Relaxed structures: In2Ga3N5

In In2Ga3N5, every Ga atom was replaced by B or Al. Each began in the structure of In2Ga3N5, and the atoms and the lattice relaxed within its symmetry.

In2Ga3N5 (I-4m2), relaxed in HSE06 (our DFT code):
{"group": "I-4m2", "cell": {"a": 3.306, "c": 23.6}, "sites": [["Ga", "2b", 0, 0, 0.5], ["Ga", "4e", 0, 0, 0.0911], ["In", "4e", 0, 0, 0.3066], ["N", "2d", 0, 0.5, 0.75], ["N", "4f", 0, 0.5, 0.1364], ["N", "4f", 0, 0.5, 0.5455]]}

In2Ga3N5 (I-4m2), relaxed in LDA (VASP):
{"group": "I-4m2", "cell": {"a": 3.276, "c": 23.441}, "sites": [["Ga", "2b", 0, 0, 0.5], ["Ga", "4e", 0, 0, 0.0909], ["In", "4e", 0, 0, 0.3068], ["N", "2d", 0, 0.5, 0.75], ["N", "4f", 0, 0.5, 0.1358], ["N", "4f", 0, 0.5, 0.5454]]}

In2Ga3N5 (I-4m2), relaxed in r2SCAN+D4 (our DFT code):
{"group": "I-4m2", "cell": {"a": 3.298, "c": 23.593}, "sites": [["Ga", "2b", 0, 0, 0.5], ["Ga", "4e", 0, 0, 0.0907], ["In", "4e", 0, 0, 0.3069], ["N", "2d", 0, 0.5, 0.75], ["N", "4f", 0, 0.5, 0.1357], ["N", "4f", 0, 0.5, 0.5453]]}

In2Ga3N5 (I-4m2), relaxed in TM (VASP):
{"group": "I-4m2", "cell": {"a": 3.31, "c": 23.764}, "sites": [["Ga", "2b", 0, 0, 0.5], ["Ga", "4e", 0, 0, 0.0909], ["In", "4e", 0, 0, 0.3069], ["N", "2d", 0, 0.5, 0.75], ["N", "4f", 0, 0.5, 0.1357], ["N", "4f", 0, 0.5, 0.5454]]}

In2Ga3N5 (I-4m2), relaxed in r2SCAN0 (our DFT code):
{"group": "I-4m2", "cell": {"a": 3.287, "c": 23.486}, "sites": [["Ga", "2a", 0, 0, 0], ["Ga", "4e", 0, 0, 0.4091], ["In", "4e", 0, 0, 0.1932], ["N", "2c", 0, 0.5, 0.25], ["N", "4f", 0, 0.5, 0.0454], ["N", "4f", 0, 0.5, 0.6361]]}

In2B3N5 (I-4m2), unstable to distortion according to a learned potential, relaxed in HSE06 (our DFT code):
{"group": "I-4m2", "cell": {"a": 2.842, "c": 22.183}, "sites": [["B", "2a", 0, 0, 0], ["B", "4e", 0, 0, 0.4229], ["In", "4e", 0, 0, 0.1828], ["N", "2c", 0, 0.5, 0.25], ["N", "4f", 0, 0.5, 0.0383], ["N", "4f", 0, 0.5, 0.6135]]}

In2B3N5 (I-4m2), unstable to distortion according to a learned potential, relaxed in LDA (VASP):
{"group": "I-4m2", "cell": {"a": 2.819, "c": 22.169}, "sites": [["B", "2a", 0, 0, 0], ["B", "4e", 0, 0, 0.423], ["In", "4e", 0, 0, 0.1826], ["N", "2c", 0, 0.5, 0.25], ["N", "4f", 0, 0.5, 0.0381], ["N", "4f", 0, 0.5, 0.6128]]}

In2B3N5 (I-4m2), unstable to distortion according to a learned potential, relaxed in r2SCAN+D4 (our DFT code):
{"group": "I-4m2", "cell": {"a": 2.844, "c": 22.295}, "sites": [["B", "2a", 0, 0, 0], ["B", "4e", 0, 0, 0.4229], ["In", "4e", 0, 0, 0.1828], ["N", "2c", 0, 0.5, 0.25], ["N", "4f", 0, 0.5, 0.0382], ["N", "4f", 0, 0.5, 0.6133]]}

In2B3N5 (I-4m2), unstable to distortion according to a learned potential, relaxed in TM (VASP):
{"group": "I-4m2", "cell": {"a": 2.839, "c": 22.426}, "sites": [["B", "2b", 0, 0, 0.5], ["B", "4e", 0, 0, 0.0766], ["In", "4e", 0, 0, 0.3178], ["N", "2d", 0, 0.5, 0.75], ["N", "4f", 0, 0.5, 0.1121], ["N", "4f", 0, 0.5, 0.5378]]}

In2B3N5 (I-4m2), unstable to distortion according to a learned potential, relaxed in r2SCAN0 (our DFT code):
{"group": "I-4m2", "cell": {"a": 2.837, "c": 22.109}, "sites": [["B", "2a", 0, 0, 0], ["B", "4e", 0, 0, 0.4228], ["In", "4e", 0, 0, 0.1829], ["N", "2c", 0, 0.5, 0.25], ["N", "4f", 0, 0.5, 0.0383], ["N", "4f", 0, 0.5, 0.6139]]}

In2Al3N5 (I-4m2), relaxed in HSE06 (our DFT code):
{"group": "I-4m2", "cell": {"a": 3.258, "c": 23.04}, "sites": [["Al", "2b", 0, 0, 0.5], ["Al", "4e", 0, 0, 0.0882], ["In", "4e", 0, 0, 0.3088], ["N", "2d", 0, 0.5, 0.75], ["N", "4f", 0, 0.5, 0.1317], ["N", "4f", 0, 0.5, 0.5441]]}

In2Al3N5 (I-4m2), relaxed in PBEsol (our DFT code):
{"group": "I-4m2", "cell": {"a": 3.265, "c": 23.071}, "sites": [["Al", "2a", 0, 0, 0], ["Al", "4e", 0, 0, 0.4117], ["In", "4e", 0, 0, 0.1912], ["N", "2c", 0, 0.5, 0.25], ["N", "4f", 0, 0.5, 0.0441], ["N", "4f", 0, 0.5, 0.6316]]}

In2Al3N5 (I-4m2), relaxed in r2SCAN (our DFT code):
{"group": "I-4m2", "cell": {"a": 3.259, "c": 23.165}, "sites": [["Al", "2b", 0, 0, 0.5], ["Al", "4e", 0, 0, 0.0881], ["In", "4e", 0, 0, 0.3089], ["N", "2d", 0, 0.5, 0.75], ["N", "4f", 0, 0.5, 0.1313], ["N", "4f", 0, 0.5, 0.544]]}

In2Al3N5 (I-4m2), relaxed in LDA (VASP):
{"group": "I-4m2", "cell": {"a": 3.241, "c": 22.915}, "sites": [["Al", "2b", 0, 0, 0.5], ["Al", "4e", 0, 0, 0.0883], ["In", "4e", 0, 0, 0.3087], ["N", "2d", 0, 0.5, 0.75], ["N", "4f", 0, 0.5, 0.1317], ["N", "4f", 0, 0.5, 0.5441]]}

In2Al3N5 (I-4m2), relaxed in r2SCAN+D4 (our DFT code):
{"group": "I-4m2", "cell": {"a": 3.251, "c": 23.101}, "sites": [["Al", "2b", 0, 0, 0.5], ["Al", "4e", 0, 0, 0.0881], ["In", "4e", 0, 0, 0.3089], ["N", "2d", 0, 0.5, 0.75], ["N", "4f", 0, 0.5, 0.1313], ["N", "4f", 0, 0.5, 0.544]]}

In2Al3N5 (I-4m2), relaxed in TM (VASP):
{"group": "I-4m2", "cell": {"a": 3.258, "c": 23.162}, "sites": [["Al", "2b", 0, 0, 0.5], ["Al", "4e", 0, 0, 0.0876], ["In", "4e", 0, 0, 0.3093], ["N", "2d", 0, 0.5, 0.75], ["N", "4f", 0, 0.5, 0.1304], ["N", "4f", 0, 0.5, 0.5438]]}

In2Al3N5 (I-4m2), relaxed in r2SCAN0 (our DFT code):
{"group": "I-4m2", "cell": {"a": 3.242, "c": 22.984}, "sites": [["Al", "2a", 0, 0, 0], ["Al", "4e", 0, 0, 0.4118], ["In", "4e", 0, 0, 0.1912], ["N", "2c", 0, 0.5, 0.25], ["N", "4f", 0, 0.5, 0.0441], ["N", "4f", 0, 0.5, 0.6318]]}

In2Al3N5 (I-4m2), held on the lattice of In2Ga3N5, relaxed in HSE06 (our DFT code):
{"group": "I-4m2", "cell": {"a": 3.306, "c": 23.6}, "sites": [["Al", "2b", 0, 0, 0.5], ["Al", "4e", 0, 0, 0.0887], ["In", "4e", 0, 0, 0.3085], ["N", "2d", 0, 0.5, 0.75], ["N", "4f", 0, 0.5, 0.1323], ["N", "4f", 0, 0.5, 0.5443]]}

In2Al3N5 (I-4m2), held on the lattice of In2Ga3N5, relaxed in PBEsol (our DFT code):
{"group": "I-4m2", "cell": {"a": 3.305, "c": 23.625}, "sites": [["Al", "2b", 0, 0, 0.5], ["Al", "4e", 0, 0, 0.0887], ["In", "4e", 0, 0, 0.3085], ["N", "2d", 0, 0.5, 0.75], ["N", "4f", 0, 0.5, 0.1322], ["N", "4f", 0, 0.5, 0.5443]]}

In2Al3N5 (I-4m2), held on the lattice of In2Ga3N5, relaxed in r2SCAN (our DFT code):
{"group": "I-4m2", "cell": {"a": 3.308, "c": 23.66}, "sites": [["Al", "2b", 0, 0, 0.5], ["Al", "4e", 0, 0, 0.0885], ["In", "4e", 0, 0, 0.3086], ["N", "2d", 0, 0.5, 0.75], ["N", "4f", 0, 0.5, 0.1318], ["N", "4f", 0, 0.5, 0.5442]]}

In2Al3N5 (I-4m2), held on the lattice of In2Ga3N5, relaxed in LDA (VASP):
{"group": "I-4m2", "cell": {"a": 3.276, "c": 23.441}, "sites": [["Al", "2b", 0, 0, 0.5], ["Al", "4e", 0, 0, 0.0888], ["In", "4e", 0, 0, 0.3084], ["N", "2d", 0, 0.5, 0.75], ["N", "4f", 0, 0.5, 0.1323], ["N", "4f", 0, 0.5, 0.5443]]}

In2Al3N5 (I-4m2), held on the lattice of In2Ga3N5, relaxed in r2SCAN+D4 (our DFT code):
{"group": "I-4m2", "cell": {"a": 3.298, "c": 23.593}, "sites": [["Al", "2b", 0, 0, 0.5], ["Al", "4e", 0, 0, 0.0884], ["In", "4e", 0, 0, 0.3087], ["N", "2d", 0, 0.5, 0.75], ["N", "4f", 0, 0.5, 0.1318], ["N", "4f", 0, 0.5, 0.5442]]}

In2Al3N5 (I-4m2), held on the lattice of In2Ga3N5, relaxed in TM (VASP):
{"group": "I-4m2", "cell": {"a": 3.31, "c": 23.757}, "sites": [["Al", "2b", 0, 0, 0.5], ["Al", "4e", 0, 0, 0.088], ["In", "4e", 0, 0, 0.309], ["N", "2d", 0, 0.5, 0.75], ["N", "4f", 0, 0.5, 0.1309], ["N", "4f", 0, 0.5, 0.5439]]}

In2Al3N5 (I-4m2), held on the lattice of In2Ga3N5, relaxed in r2SCAN0 (our DFT code):
{"group": "I-4m2", "cell": {"a": 3.287, "c": 23.486}, "sites": [["Al", "2b", 0, 0, 0.5], ["Al", "4e", 0, 0, 0.0887], ["In", "4e", 0, 0, 0.3085], ["N", "2d", 0, 0.5, 0.75], ["N", "4f", 0, 0.5, 0.1323], ["N", "4f", 0, 0.5, 0.5443]]}
